Computed properties of Mg2Y2ZnAu3 (I4mm)

This crystal was derived from MgYAu2 (P4/mmm) by replacing 25% of the Au by Ag in an ordered pattern, then replacing Ag by Zn.

Method
We optimised the atoms and lattice with plane-wave r2SCAN in our DFT code, keeping the symmetry. For comparison we relaxed it with the hybrid HSE06 (our DFT code), PBEsol (our DFT code) and the machine-learned potential PET-MAD-S 1.6.

Computing times, on virtual CPUs of a shared AMD EPYC server
Method | k-points | One run
r2SCAN (our DFT code) | 7×7×7 | 57 s on 1 CPU
PBEsol (our DFT code) | 7×7×7 | 52 s on 1 CPU
r2SCAN+SOC (our DFT code) | 7×7×7 | 80 s on 2 CPUs
HSE12s (our DFT code) | 6×6×6 | 68 s on 6 CPUs
HSE06 (our DFT code) | 6×6×6 | 64 s on 6 CPUs
PET-MAD-S 1.6 | n/a | under 1 s on 1 CPU
One run is the wall time to compute the 8-atom cell from scratch, at fixed geometry with those k-points, plus any analysis of its bands, orbitals and charges, which differs between methods.

HSE06 tends to make a metal's bands too wide and its moments too large, so a GGA is often nearer to measurement. The density of states is a broadened average over interpolated bands, and can be 20% or more from the value at the Fermi level itself.

Structure
Tetragonal, I4mm (No. 107), with a = 4.877 Å, c = 13.674 Å
Mg 4b (0, 1/2, 0.2503)
Y 4b (0, 1/2, 0.4991)
Zn 2a (0, 0, 0.1420)
Au 2a (0, 0, 0.6308), 2a (0, 0, 0.3585), 2a (0, 0, 0.8699)

Properties
Property | r2SCAN | HSE06 | PBEsol | PET-MAD-S 1.6
Formation energy (eV/atom) | −0.638 | −0.618 | −0.606 | −0.640
Volume per atom (Å³) | 20.33 | 20.56 | 19.89 | 20.41
Bulk modulus (GPa) | n/a | 72 | 79 | 70
Density of states at E_F (states/eV per atom) | 0.46 | 0.39 | 0.50 | n/a
Shear modulus (GPa) | n/a | 36 | 27 | 27
Debye temperature from elasticity (K) | n/a | 243 | 213 | 212
Highest phonon at Γ (cm⁻¹) | 234 | 226 | 238 | 235

It has no band gap in r2SCAN. It has none in HSE12s or HSE06 either. TM in the program VASP has no result, as its relaxation didn't settle in 14 steps.

Stability
At 0 K, r2SCAN finds no imaginary vibration at the zone centre.